Relaxed structures: Cs2FCl

In Cs2FCl, every Cl atom was replaced by Br or I. Each began in the structure of Cs2FCl, and the atoms and the lattice relaxed within its symmetry.

Cs2FCl (R-3m), relaxed in PBE (VASP):
{"group": "R-3m", "cell": {"a": 4.621, "c": 23.133}, "sites": [["Cl", "3b", 0, 0, 0.5], ["Cs", "6c", 0, 0, 0.2617], ["F", "3a", 0, 0, 0]]}

Cs2FBr (R-3m), held on the lattice of Cs2FCl, relaxed in PBE (VASP):
{"group": "R-3m", "cell": {"a": 4.621, "c": 23.133}, "sites": [["Br", "3b", 0, 0, 0.5], ["Cs", "6c", 0, 0, 0.266], ["F", "3a", 0, 0, 0]]}
